Relaxed structures: KRhSe2

In KRhSe2, a fraction x of the Se atoms was replaced by Te. Every composition used one cell of 12 atoms with 6 of these sites, and the atoms and the lattice relaxed.

K3Rh3TeSe5 (Cm), relaxed in PBEsol:
{"group": "Cm", "cell": {"a": 6.733, "b": 11.665, "c": 7.409, "beta": 107.76}, "sites": [["K", "2a", 0.0148, 0, 0.9969], ["K", "4b", 0.4889, 0.1731, 0.9856], ["Rh", "2a", 0.4946, 0, 0.503], ["Rh", "4b", 0.0047, 0.1695, 0.5061], ["Se", "2a", 0.2208, 0, 0.6703], ["Se", "4b", 0.2247, 0.3373, 0.6704], ["Se", "4b", 0.279, 0.1677, 0.3397], ["Te", "2a", 0.2752, 0.5, 0.3261]]}

K3Rh3TeSe5 (Cm), relaxed in r2SCAN:
{"group": "Cm", "cell": {"a": 6.75, "b": 11.695, "c": 7.561, "beta": 107.42}, "sites": [["K", "2a", 0.4856, 0.5, 0.0037], ["K", "4b", 0.011, 0.3268, 0.0132], ["Rh", "2a", 0.005, 0.5, 0.4973], ["Rh", "4b", 0.4957, 0.3306, 0.4947], ["Se", "2a", 0.278, 0.5, 0.3269], ["Se", "4b", 0.222, 0.3323, 0.6637], ["Se", "4b", 0.2744, 0.1628, 0.3268], ["Te", "2a", 0.2251, 0, 0.6753]]}

KRhTeSe (R3m), relaxed in HSE06:
{"group": "R3m", "cell": {"a": 3.961, "c": 22.44}, "sites": [["K", "3a", 0, 0, 0.0098], ["Rh", "3a", 0, 0, 0.4954], ["Se", "3a", 0, 0, 0.775], ["Te", "3a", 0, 0, 0.2198]]}

KRhTeSe (R3m), relaxed in PBEsol:
{"group": "R3m", "cell": {"a": 3.97, "c": 21.847}, "sites": [["K", "3a", 0, 0, 0.0101], ["Rh", "3a", 0, 0, 0.4951], ["Se", "3a", 0, 0, 0.775], ["Te", "3a", 0, 0, 0.2197]]}

KRhTeSe (R3m), relaxed in r2SCAN:
{"group": "R3m", "cell": {"a": 3.986, "c": 22.291}, "sites": [["K", "3a", 0, 0, 0.9903], ["Rh", "3a", 0, 0, 0.5042], ["Se", "3a", 0, 0, 0.2259], ["Te", "3a", 0, 0, 0.7795]]}

K3Rh3Te5Se (Cm), relaxed in PBEsol:
{"group": "Cm", "cell": {"a": 7.013, "b": 12.152, "c": 7.822, "beta": 107.48}, "sites": [["K", "2a", 0.3201, 0, 0.005], ["K", "4b", 0.3459, 0.3407, 0.0131], ["Rh", "2a", 0.3376, 0.5, 0.4973], ["Rh", "4b", 0.3284, 0.1641, 0.494], ["Se", "2a", 0.1118, 0, 0.3384], ["Te", "2a", 0.0565, 0.5, 0.6637], ["Te", "4b", 0.0536, 0.1699, 0.6637], ["Te", "4b", 0.1089, 0.3344, 0.327]]}

K3Rh3Te5Se (Cm), relaxed in r2SCAN:
{"group": "Cm", "cell": {"a": 7.046, "b": 12.209, "c": 7.962, "beta": 107.23}, "sites": [["K", "2a", 0.3464, 0, 0.9949], ["K", "4b", 0.3212, 0.3407, 0.9878], ["Rh", "2a", 0.3295, 0.5, 0.5025], ["Rh", "4b", 0.3376, 0.1643, 0.505], ["Se", "2a", 0.0559, 0.5, 0.6655], ["Te", "2a", 0.1095, 0, 0.3341], ["Te", "4b", 0.0583, 0.1657, 0.6746], ["Te", "4b", 0.1122, 0.3303, 0.334]]}

KRhTe2 (C2/m), relaxed in HSE06:
{"group": "C2/m", "cell": {"a": 7.067, "b": 4.081, "c": 8.11, "beta": 106.9}, "sites": [["K", "2a", 0, 0, 0], ["Rh", "2d", 0, 0.5, 0.5], ["Te", "4i", 0.222, 0, 0.6659]]}

KRhTe2 (started in C2/m), relaxed in PBEsol:
{"group": "R-3m", "cell": {"a": 4.086, "c": 22.708}, "sites": [["K", "3a", 0, 0, 0], ["Rh", "3b", 0, 0, 0.5], ["Te", "6c", 0, 0, 0.222]]}

KRhTe2 (started in C2/m), relaxed in r2SCAN:
{"group": "R-3m", "cell": {"a": 4.107, "c": 23.132}, "sites": [["K", "3a", 0, 0, 0], ["Rh", "3b", 0, 0, 0.5], ["Te", "6c", 0, 0, 0.2228]]}
